Relaxed structures: Te2Se7

Hydrostatic pressure was applied to Te2Se7. The atoms and the lattice relaxed at each pressure.

Te2Se7 (P1), at 0.5 GPa, relaxed in PBEsol (VASP):
9
Lattice="2.0097 -3.4847 -5.2993 -4.0353 0.0299 -5.3256 2.0155 3.554 -5.3433" pbc="T T T"
Se -0.488 0.985 -14.184
Se 0.999 0.077 -12.432
Se -0.51 -0.798 -10.678
Se -0.573 0.968 -8.929
Te -2.914 0.04 -7.079
Te 1.128 0.05 -7.107
Se -0.533 -0.897 -5.262
Se 1.422 2.657 -5.308
Se -0.591 0.899 -3.562

Te2Se7 (P1), at 1 GPa, relaxed in PBEsol (VASP):
9
Lattice="1.9922 -3.4578 -5.3037 -4.0047 0.0264 -5.3297 2.0003 3.5239 -5.3454" pbc="T T T"
Se -0.489 0.981 -14.195
Se 1.006 0.072 -12.44
Se -0.511 -0.805 -10.685
Se -0.576 0.966 -8.935
Te -2.882 0.035 -7.085
Te 1.127 0.047 -7.111
Se -0.535 -0.903 -5.264
Se 1.402 2.626 -5.313
Se -0.595 0.899 -3.563

Te2Se7 (P1), at 2 GPa, relaxed in PBEsol (VASP):
9
Lattice="1.9676 -3.4125 -5.3096 -3.9541 0.0234 -5.3337 1.9748 3.4713 -5.3478" pbc="T T T"
Se -0.488 0.976 -14.208
Se 1.021 0.065 -12.451
Se -0.51 -0.815 -10.692
Se -0.58 0.964 -8.94
Te -2.828 0.031 -7.09
Te 1.127 0.043 -7.116
Se -0.537 -0.911 -5.267
Se 1.369 2.573 -5.321
Se -0.6 0.899 -3.561
